Relaxed structures: ScPt5Zn4

Films of ScPt5Zn4 with (110) faces were cut to different thicknesses. Each has the bulk's composition, and bare surfaces. The in-plane lattice was held at the bulk's, and all atoms relaxed.

The (110) surface of ScPt5Zn4 (P4/mmm), 4.1 Å film, relaxed in r2SCAN:
20
Lattice="17.3731 0 0 0 4.117 0 0 0 15.0423" pbc="T T F"
Sc 0 2.058 6.3
Zn 7.067 2.058 6.321
Zn 10.306 2.058 6.321
Zn 3.711 2.058 6.427
Zn 13.662 2.058 6.427
Pt 1.875 0 6.635
Pt 5.443 0 6.612
Pt 8.687 0 6.573
Pt 11.93 0 6.612
Pt 15.498 0 6.635
Pt 1.875 2.058 8.408
Pt 5.443 2.058 8.43
Pt 11.93 2.058 8.43
Pt 15.498 2.058 8.408
Pt 8.687 2.058 8.469
Zn 3.711 0 8.615
Zn 13.662 0 8.615
Sc 0 0 8.742
Zn 7.067 0 8.721
Zn 10.306 0 8.721

The (110) surface of ScPt5Zn4 (P4/mmm), 4.1 Å film, relaxed in PBEsol:
20
Lattice="17.3734 0 0 0 4.0847 0 0 0 15.0423" pbc="T T F"
Sc 0 2.042 6.301
Zn 7.051 2.042 6.335
Zn 10.322 2.042 6.335
Zn 3.68 2.042 6.419
Zn 13.693 2.042 6.419
Pt 1.861 0 6.643
Pt 5.41 0 6.625
Pt 8.687 0 6.595
Pt 11.964 0 6.625
Pt 15.513 0 6.643
Pt 1.861 2.042 8.4
Pt 5.41 2.042 8.417
Pt 8.687 2.042 8.447
Pt 11.964 2.042 8.417
Pt 15.513 2.042 8.4
Zn 3.68 0 8.623
Zn 13.693 0 8.623
Sc 0 0 8.741
Zn 7.051 0 8.707
Zn 10.322 0 8.707

The (110) surface of ScPt5Zn4 (P4/mmm), 6.1 Å film, relaxed in r2SCAN:
30
Lattice="17.3731 0 0 0 4.117 0 0 0 17.0847" pbc="T T F"
Sc 0 2.058 6.134
Zn 3.529 2.058 6.324
Zn 13.845 2.058 6.324
Pt 1.882 0 6.549
Pt 15.491 0 6.549
Zn 6.941 2.058 6.484
Zn 10.432 2.058 6.484
Pt 5.191 0 6.64
Pt 12.182 0 6.64
Pt 8.687 0 6.678
Sc 0 0 8.542
Zn 3.496 0 8.542
Zn 6.926 0 8.542
Zn 10.447 0 8.542
Zn 13.877 0 8.542
Pt 1.713 2.058 8.542
Pt 5.161 2.058 8.542
Pt 8.687 2.058 8.542
Pt 12.212 2.058 8.542
Pt 15.66 2.058 8.542
Pt 5.191 0 10.445
Pt 8.687 0 10.407
Pt 12.182 0 10.445
Pt 1.882 0 10.535
Pt 15.491 0 10.535
Zn 6.941 2.058 10.6
Zn 10.432 2.058 10.6
Zn 3.529 2.058 10.761
Zn 13.845 2.058 10.761
Sc 0 2.058 10.951

The (110) surface of ScPt5Zn4 (P4/mmm), 6.1 Å film, relaxed in PBEsol:
30
Lattice="17.3734 0 0 0 4.0847 0 0 0 17.0847" pbc="T T F"
Sc 0 2.042 6.154
Zn 3.53 2.042 6.341
Zn 13.844 2.042 6.341
Zn 6.943 2.042 6.489
Zn 10.431 2.042 6.489
Pt 1.877 0 6.573
Pt 5.193 0 6.649
Pt 12.18 0 6.649
Pt 15.497 0 6.573
Pt 8.687 0 6.687
Sc 0 0 8.542
Zn 3.5 0 8.542
Zn 6.927 0 8.542
Zn 10.446 0 8.542
Zn 13.874 0 8.542
Pt 1.712 2.042 8.542
Pt 5.166 2.042 8.542
Pt 8.687 2.042 8.542
Pt 12.207 2.042 8.542
Pt 15.661 2.042 8.542
Pt 5.193 0 10.435
Pt 8.687 0 10.397
Pt 12.18 0 10.435
Pt 1.877 0 10.512
Pt 15.497 0 10.512
Zn 6.943 2.042 10.596
Zn 10.431 2.042 10.596
Zn 3.53 2.042 10.744
Zn 13.844 2.042 10.744
Sc 0 2.042 10.93
